Relaxed structures: CuCoNiO4

In CuCoNiO4, one O atom in 16 (next to 1 Co, 1 Cu and 2 Ni) was replaced by N or Cl. All runs used one cell of 28 atoms, in which the atoms and the lattice relaxed.

N substituting for O (next to 1 Co, 1 Cu and 2 Ni) in CuCoNiO4 (Imma), 1 in 16, spin-polarized, relaxed in r2SCAN:
28
Lattice="-5.6569 0 -0.0021 0 -5.7449 0 0.0029 0 8.0293" pbc="T T T"
N -4.395 -1.436 0.127
O -1.258 -1.436 0.095
Cu -2.822 -4.309 1.02
O -5.649 -2.702 1.88
Co -4.227 -1.436 1.949
O -5.649 -0.17 1.88
Co -1.405 -1.436 2.002
O -2.818 -2.697 2.104
O -2.818 -0.176 2.104
Cu -5.654 -4.309 3.002
O -4.089 -1.436 3.915
O -1.54 -1.436 3.894
Ni -2.825 -2.869 4.016
Ni -2.825 -0.004 4.016
O -4.104 -4.309 4.133
O -1.553 -4.309 4.134
Cu -5.64 -1.436 5.017
O -2.83 -5.571 5.927
O -2.83 -3.046 5.927
Co -4.243 -4.309 6.022
Co -1.419 -4.309 6.04
O -0.001 -5.574 6.14
O -0.001 -3.043 6.14
Cu -2.909 -1.436 7.04
O -4.396 -4.309 7.923
O -1.291 -4.309 7.913
Ni -5.639 -2.853 8.022
Ni -5.639 -0.019 8.022

N substituting for O (next to 1 Co, 1 Cu and 2 Ni) in CuCoNiO4 (Imma), 1 in 16, spin-polarized, relaxed in PBEsol:
28
Lattice="-5.6499 0 0.0042 0 -5.7069 0 -0.006 0 8.0023" pbc="T T T"
N -4.386 -1.427 0.143
O -1.264 -1.427 0.105
Cu -2.817 -4.28 1.018
O -0.001 -2.679 1.891
Co -4.228 -1.427 1.942
O -0.001 -0.175 1.891
Co -1.412 -1.427 2.001
O -2.82 -2.68 2.109
O -2.82 -0.174 2.109
Cu -5.648 -4.28 2.986
O -4.08 -1.427 3.911
O -1.556 -1.427 3.886
Ni -2.826 -2.849 4.004
Ni -2.826 -0.004 4.004
O -4.089 -4.28 4.12
O -1.561 -4.28 4.117
Cu -5.643 -1.427 5.018
O -2.827 -5.536 5.899
O -2.827 -3.025 5.899
Co -4.239 -4.28 6.003
Co -1.42 -4.28 6.016
O -0.004 -5.531 6.108
O -0.004 -3.029 6.108
Cu -2.914 -1.427 7.031
O -4.394 -4.28 7.894
O -1.306 -4.28 7.873
Ni -5.638 -2.833 8.002
Ni -5.638 -0.02 8.002

Cl substituting for O (next to 1 Co, 1 Cu and 2 Ni) in CuCoNiO4 (Imma), 1 in 16, spin-polarized, relaxed in r2SCAN:
28
Lattice="-5.7384 0 -0.0438 0 -5.8684 0 0.063 0 8.0985" pbc="T T T"
Ni -0.091 -5.801 0.028
Ni -0.091 -3.002 0.028
O -1.243 -1.467 0.182
Cu -2.971 -4.401 0.995
O 0.013 -2.723 2.048
O 0.013 -0.211 2.048
Co -4.291 -1.467 2.139
Co -1.42 -1.467 2.084
O -2.863 -2.747 2.172
O -2.863 -0.188 2.172
Cu -5.714 -4.401 2.949
Ni -2.853 -5.854 4.037
Ni -2.853 -2.948 4.037
O -4.14 -1.467 4
O -1.6 -1.467 3.971
O -4.117 -4.401 4.112
O -1.568 -4.401 4.099
Cu -0.017 -1.467 5.155
O -2.82 -5.657 5.896
O -2.82 -3.146 5.896
Co -4.297 -4.401 6.014
Co -1.412 -4.401 6.008
O 0.005 -5.649 6.106
O 0.005 -3.154 6.106
Cu -2.288 -1.467 6.725
O -4.457 -4.401 7.921
O -1.38 -4.401 7.928
Cl -4.109 -1.467 8.042

Cl substituting for O (next to 1 Co, 1 Cu and 2 Ni) in CuCoNiO4 (Imma), 1 in 16, spin-polarized, relaxed in PBEsol:
28
Lattice="-5.7034 0 -0.0416 0 -5.7948 0 0.0595 0 8.1037" pbc="T T T"
Ni -0.071 -5.744 0.025
Ni -0.071 -2.949 0.025
O -1.218 -1.449 0.153
Cu -2.935 -4.346 1.042
O 0.009 -2.705 1.971
O 0.009 -0.192 1.971
Co -4.265 -1.449 2.101
Co -1.415 -1.449 2.058
O -2.846 -2.714 2.166
O -2.846 -0.183 2.166
Cu -5.67 -4.346 2.988
O -1.584 -1.449 3.939
Ni -2.842 -5.781 4.04
Ni -2.842 -2.911 4.04
O -4.129 -1.449 3.97
O -1.555 -4.346 4.137
O -4.11 -4.346 4.153
Cu -0.031 -1.449 5.119
O -2.811 -5.585 5.905
O -2.811 -3.107 5.905
Co -4.273 -4.346 6.048
Co -1.414 -4.346 6.042
O 0.001 -5.591 6.178
O 0.001 -3.101 6.178
Cu -2.299 -1.449 6.726
O -4.453 -4.346 7.955
O -1.357 -4.346 7.957
Cl -4.075 -1.449 8.037
